Relaxed structures: ZrPd2Si2

Films of ZrPd2Si2 with (010) faces were cut to different thicknesses. Each has the bulk's composition, and bare surfaces. Indices refer to the conventional cell of the ordered crystal (Cmc21). The in-plane lattice was held at the bulk's, and all atoms relaxed.

ZrPd2Si2 (Cmc21), relaxed in PBEsol:
{"group": "Cmc2_1", "cell": {"a": 3.811, "b": 11.187, "c": 7.3}, "sites": [["Pd", "4a", 0, 0.1846, 0.6152], ["Pd", "4a", 0, 0.3818, 0.8537], ["Si", "4a", 0, 0.2492, 0.3061], ["Si", "4a", 0, 0.4474, 0.1782], ["Zr", "4a", 0, 0.0895, 0.9991]]}

The (010) surface of ZrPd2Si2 (Cmc21), 5.6 Å film, relaxed in r2SCAN:
10
Lattice="7.3407 0 0 0 3.8371 0 0 0 17.4147" pbc="T T F"
Si 5.309 1.919 6.511
Zr 7.209 0 7.176
Pd 2.515 1.919 7.267
Pd 4.456 0 7.808
Si 2.181 0 8.588
Si 5.852 1.919 8.826
Pd 0.786 1.919 9.607
Pd 6.186 0 10.148
Zr 3.539 1.919 10.239
Si 1.639 0 10.903

The (010) surface of ZrPd2Si2 (Cmc21), 5.6 Å film, relaxed in PBEsol:
10
Lattice="7.2999 0 0 0 3.8105 0 0 0 17.4147" pbc="T T F"
Si 5.227 1.905 6.509
Zr 7.175 0 7.17
Pd 2.534 1.905 7.256
Pd 4.442 0 7.859
Si 2.172 0 8.594
Si 5.822 1.905 8.82
Pd 0.792 1.905 9.555
Pd 6.184 0 10.158
Zr 3.525 1.905 10.245
Si 1.577 0 10.906

The (010) surface of ZrPd2Si2 (Cmc21), 11.2 Å film, relaxed in r2SCAN:
20
Lattice="7.3407 0 0 0 3.8371 0 0 0 23.0047" pbc="T T F"
Si 5.233 1.919 6.462
Zr 7.237 0 7.158
Pd 2.59 1.919 7.253
Pd 4.489 0 7.893
Si 2.251 0 8.62
Si 5.844 1.919 8.754
Pd 0.82 1.919 9.454
Pd 6.24 0 10.186
Zr 3.637 1.919 10.537
Si 1.331 0 10.858
Si 5.001 0 12.147
Zr 7.307 1.919 12.467
Pd 2.569 0 12.819
Pd 4.491 1.919 13.55
Si 2.173 1.919 14.251
Si 5.921 0 14.384
Pd 0.819 0 15.112
Zr 3.567 0 15.846
Pd 6.26 1.919 15.752
Si 1.563 1.919 16.542

The (010) surface of ZrPd2Si2 (Cmc21), 11.2 Å film, relaxed in PBEsol:
20
Lattice="7.2999 0 0 0 3.8105 0 0 0 23.0047" pbc="T T F"
Si 5.175 1.905 6.467
Zr 7.209 0 7.169
Pd 2.582 1.905 7.267
Pd 4.468 0 7.922
Si 2.239 0 8.641
Si 5.818 1.905 8.755
Pd 0.82 1.905 9.461
Pd 6.21 0 10.185
Zr 3.615 1.905 10.538
Si 1.316 0 10.877
Si 4.965 0 12.128
Zr 7.265 1.905 12.466
Pd 2.56 0 12.819
Pd 4.47 1.905 13.544
Si 2.168 1.905 14.25
Si 5.889 0 14.364
Pd 0.818 0 15.082
Pd 6.232 1.905 15.738
Zr 3.559 0 15.836
Si 1.525 1.905 16.538

The (010) surface of ZrPd2Si2 (Cmc21), 16.8 Å film, relaxed in r2SCAN:
30
Lattice="7.3407 0 0 0 3.8371 0 0 0 28.5946" pbc="T T F"
Si 5.242 1.919 6.443
Zr 7.252 0 7.131
Pd 2.596 1.919 7.242
Pd 4.502 0 7.873
Si 2.252 0 8.607
Si 5.853 1.919 8.734
Pd 0.824 1.919 9.45
Pd 6.24 0 10.171
Zr 3.646 1.919 10.496
Si 1.326 0 10.856
Si 4.975 0 12.108
Zr 7.315 1.919 12.479
Pd 2.585 0 12.8
Pd 4.499 1.919 13.578
Si 5.907 0 14.314
Si 2.237 1.919 14.281
Pd 0.829 0 15.017
Pd 6.255 1.919 15.794
Zr 3.644 0 16.116
Si 1.305 1.919 16.487
Si 4.996 1.919 17.738
Zr 7.316 0 18.099
Pd 2.57 1.919 18.424
Pd 4.494 0 19.145
Si 2.183 0 19.861
Si 5.923 1.919 19.988
Pd 0.831 1.919 20.722
Pd 6.266 0 21.353
Zr 3.582 1.919 21.463
Si 1.572 0 22.152

The (010) surface of ZrPd2Si2 (Cmc21), 16.8 Å film, relaxed in PBEsol:
30
Lattice="7.2999 0 0 0 3.8105 0 0 0 28.5946" pbc="T T F"
Si 5.182 1.905 6.462
Zr 7.222 0 7.158
Pd 2.59 1.905 7.268
Pd 4.479 0 7.918
Si 2.241 0 8.639
Si 5.828 1.905 8.749
Pd 0.825 1.905 9.467
Pd 6.212 0 10.184
Zr 3.622 1.905 10.516
Si 1.314 0 10.887
Si 4.945 0 12.106
Zr 7.272 1.905 12.486
Pd 2.572 0 12.819
Pd 4.474 1.905 13.576
Si 5.874 0 14.312
Si 2.224 1.905 14.282
Pd 0.824 0 15.018
Pd 6.222 1.905 15.776
Zr 3.622 0 16.109
Si 1.295 1.905 16.489
Si 4.964 1.905 17.708
Zr 7.272 0 18.079
Pd 2.562 1.905 18.41
Pd 4.475 0 19.128
Si 2.178 0 19.845
Si 5.891 1.905 19.955
Pd 0.829 1.905 20.676
Pd 6.24 0 21.327
Zr 3.572 1.905 21.437
Si 1.532 0 22.133

The (010) surface of ZrPd2Si2 (Cmc21), 22.4 Å film, relaxed in r2SCAN:
40
Lattice="7.3407 0 0 0 3.8371 0 0 0 34.1846" pbc="T T F"
Si 5.258 1.919 6.428
Zr 7.262 0 7.119
Pd 2.599 1.919 7.233
Pd 4.509 0 7.85
Si 2.263 0 8.598
Si 5.859 1.919 8.72
Pd 0.829 1.919 9.441
Pd 6.25 0 10.157
Zr 3.653 1.919 10.481
Si 1.332 0 10.846
Si 4.972 0 12.086
Zr 7.32 1.919 12.465
Pd 2.581 0 12.796
Pd 4.504 1.919 13.555
Si 5.903 0 14.297
Si 2.233 1.919 14.273
Pd 0.824 0 15.015
Pd 6.249 1.919 15.778
Zr 3.652 0 16.075
Si 1.292 1.919 16.488
Si 4.963 1.919 17.697
Zr 7.322 0 18.11
Pd 2.579 1.919 18.407
Pd 4.494 0 19.17
Si 2.233 0 19.888
Si 5.903 1.919 19.911
Pd 0.834 1.919 20.63
Pd 6.252 0 21.389
Zr 3.65 1.919 21.719
Si 1.302 0 22.098
Si 5.002 0 23.339
Zr 7.323 1.919 23.704
Pd 2.579 0 24.028
Pd 4.5 1.919 24.744
Si 2.189 1.919 25.465
Si 5.933 0 25.586
Pd 0.839 0 26.334
Pd 6.269 1.919 26.952
Zr 3.592 0 27.066
Si 1.587 1.919 27.756

The (010) surface of ZrPd2Si2 (Cmc21), 22.4 Å film, relaxed in PBEsol:
40
Lattice="7.2999 0 0 0 3.8105 0 0 0 34.1846" pbc="T T F"
Si 5.195 1.905 6.462
Zr 7.231 0 7.158
Pd 2.595 1.905 7.271
Pd 4.487 0 7.912
Si 2.25 0 8.642
Si 5.834 1.905 8.75
Pd 0.83 1.905 9.47
Pd 6.22 0 10.184
Zr 3.629 1.905 10.514
Si 1.319 0 10.889
Si 4.943 0 12.1
Zr 7.277 1.905 12.486
Pd 2.57 0 12.825
Pd 4.479 1.905 13.57
Si 5.871 0 14.309
Si 2.22 1.905 14.287
Pd 0.822 0 15.026
Pd 6.218 1.905 15.774
Zr 3.627 0 16.086
Si 1.286 1.905 16.501
Si 4.936 1.905 17.684
Zr 7.277 0 18.098
Pd 2.568 1.905 18.411
Pd 4.472 0 19.159
Si 2.222 0 19.875
Si 5.87 1.905 19.898
Pd 0.829 1.905 20.615
Pd 6.22 0 21.36
Zr 3.627 1.905 21.699
Si 1.293 0 22.085
Si 4.969 0 23.296
Zr 7.279 1.905 23.671
Pd 2.57 0 24
Pd 4.48 1.905 24.715
Si 2.184 1.905 25.435
Si 5.9 0 25.542
Pd 0.837 0 26.272
Pd 6.245 1.905 26.914
Zr 3.581 0 27.026
Si 1.545 1.905 27.723
